Computed properties of Mn3CrAl4B4 (Cm)

This crystal was built from MnGaB (Cmmm) by replacing Ga by Al, then replacing 25% of the Mn by Cr in an ordered pattern.

How was it computed?
Our DFT code relaxed the cell in PBEsol, with our DFT code's soft PAW datasets, plane waves to 420 eV, Gaussian smearing of 0.1 eV. A copy was also relaxed with the hybrid HSE06 (our DFT code) and the machine-learned potential PET-OMat-S.

Computing times, on virtual CPUs of a shared AMD EPYC server
Method | k-points | One run
PBEsol (our DFT code) | 9×9×4 | 66 s on 1 CPU
r2SCAN (VASP) | 9×9×4 | not given
TM (VASP) | 9×9×4 | not given
HSE06 (our DFT code) | 9×9×4 | 96 s on 6 CPUs
RPA@r2SCAN (VASP) | n/a | not given
PET-OMat-S | n/a | under 1 s on 1 CPU
One run is the wall time to compute the 12-atom cell from scratch, at fixed geometry with those k-points, plus any analysis of its bands, orbitals and charges, which differs between methods. The RPA's time for a cell covers about twenty starts of its program, on the primitive cell and several k-meshes, which count as one run.

The properties listed below are for a state with no moment on Cr or Mn. The formation energy's elemental references include antiferromagnetic fcc Mn. HSE06 tends to make a metal's bands too wide and its moments too large, so a GGA is often nearer to measurement. The density of states is a broadened average over interpolated bands, and can be 20% or more from the value at the Fermi level itself.

What does the calculation predict?
Property | PBEsol | HSE06 | PET-OMat-S
Formation energy (eV/atom) | −0.411 | 0.104 | −0.394
Volume per atom (Å³) | 10.95 | 10.89 | 11.20
Bulk modulus (GPa) | n/a | n/a | 156
Density of states within 0.4 eV of E_F (states/eV per atom) | 0.54 | 0.21 | n/a

It has no band gap in PBEsol, and the states at the Fermi level are mainly Mn d and Cr d. It has none in HSE06 either.

What is known of its stability?
At 0 K, PET-OMat-S finds no imaginary vibration in a supercell of 48 atoms. The RPA's numerical error is about 5 meV per atom in a crystal with a clear gap and 15 in one without, or at times three times that, so it doesn't resolve smaller differences. Its formation energies count from magnetic elements whose own energies can be 0.1 to 0.2 eV per atom off. In RPA@r2SCAN (VASP), at the PBEsol geometry and so with some strain energy, this crystal's formation energy from the elements is −0.327 eV/atom.

Where are the atoms?
The crystal is monoclinic (Cm). Its primitive cell in extended XYZ format, in Å:
12
Lattice="-2.805 -0.0053 2.8109 2.805 0.0053 2.8109 1.4182 8.3378 0" pbc="T T T"
B 0.007 4.67 1.404
B 0.007 4.67 4.218
B 1.411 3.665 1.405
B 1.411 3.665 4.217
Cr 0.011 3.032 2.811
Mn 2.814 3.051 2.811
Mn 1.411 5.313 2.811
Mn -1.398 5.302 2.811
Al -0.002 7.016 1.412
Al -0.002 7.016 4.21
Al 1.419 1.313 1.405
Al 1.419 1.313 4.217